Relaxed structures: KLaTiNbO6

A uniaxial stress strained KLaTiNbO6 along [111]. Positive strain is tensile. The atoms and the rest of the lattice relaxed, so that the only stress is the imposed one.

KLaTiNbO6 (F-43m), -0.8% uniaxial strain along [111], relaxed in PBEsol (VASP):
{"group": "R3m", "cell": {"a": 5.595, "c": 13.561}, "sites": [["K", "3a", 0, 0, 0.75], ["La", "3a", 0, 0, 0.2517], ["Nb", "3a", 0, 0, 0.9998], ["O", "9b", 0.0023, 0.5012, 0.2493], ["O", "9b", 0.1682, 0.3363, 0.0835], ["Ti", "3a", 0, 0, 0.5002]]}

KLaTiNbO6 (F-43m), +0.8% uniaxial strain along [111], relaxed in PBEsol (VASP):
{"group": "R3m", "cell": {"a": 5.568, "c": 13.779}, "sites": [["K", "3a", 0, 0, 0.2508], ["La", "3a", 0, 0, 0.7578], ["Nb", "3a", 0, 0, 0.9999], ["O", "9b", 0.1672, 0.3343, 0.5805], ["O", "9b", 0.1677, 0.3354, 0.0833], ["Ti", "3a", 0, 0, 0.5]]}

KLaTiNbO6 (F-43m), +1.6% uniaxial strain along [111], relaxed in PBEsol (VASP):
{"group": "R3m", "cell": {"a": 5.556, "c": 13.889}, "sites": [["K", "3a", 0, 0, 0.7489], ["La", "3a", 0, 0, 0.2388], ["Nb", "3a", 0, 0, 0.0001], ["O", "9b", 0.002, 0.501, 0.2503], ["O", "9b", 0.0023, 0.5012, 0.7537], ["Ti", "3a", 0, 0, 0.5001]]}

KLaTiNbO6 (F-43m), +1.6% uniaxial strain along [111], other dimensions held, relaxed in PBEsol (VASP):
{"group": "R3m", "cell": {"a": 5.581, "c": 13.889}, "sites": [["K", "3a", 0, 0, 0.7488], ["La", "3a", 0, 0, 0.238], ["Nb", "3a", 0, 0, 0], ["O", "9b", 0.0018, 0.5009, 0.2504], ["O", "9b", 0.0029, 0.5014, 0.754], ["Ti", "3a", 0, 0, 0.5002]]}
